Relaxed structures: Ta2SnO6

In Ta2SnO6, every Ta atom was replaced by V or Nb. Each began in the structure of Ta2SnO6, and the atoms and the lattice relaxed within its symmetry.

V2SnO6 (C2/c), held on the lattice of Ta2SnO6, relaxed in r2SCAN (VASP):
{"group": "C2/c", "cell": {"a": 17.289, "b": 4.876, "c": 5.563, "beta": 91.37}, "sites": [["O", "8f", 0.08, 0.4012, 0.607], ["O", "8f", 0.152, 0.0538, 0.9081], ["O", "8f", 0.2175, 0.4476, 0.3486], ["Sn", "4e", 0, 0.2946, 0.25], ["V", "8f", 0.1745, 0.2725, 0.693]]}

V2SnO6 (C2/c), held on the lattice of Ta2SnO6, relaxed in PBEsol (GPAW):
{"group": "C2/c", "cell": {"a": 17.218, "b": 4.865, "c": 5.549, "beta": 91.4}, "sites": [["O", "8f", 0.0797, 0.3993, 0.6048], ["O", "8f", 0.1522, 0.0519, 0.9087], ["O", "8f", 0.2181, 0.4486, 0.3477], ["Sn", "4e", 0, 0.2971, 0.25], ["V", "8f", 0.1748, 0.2691, 0.6928]]}
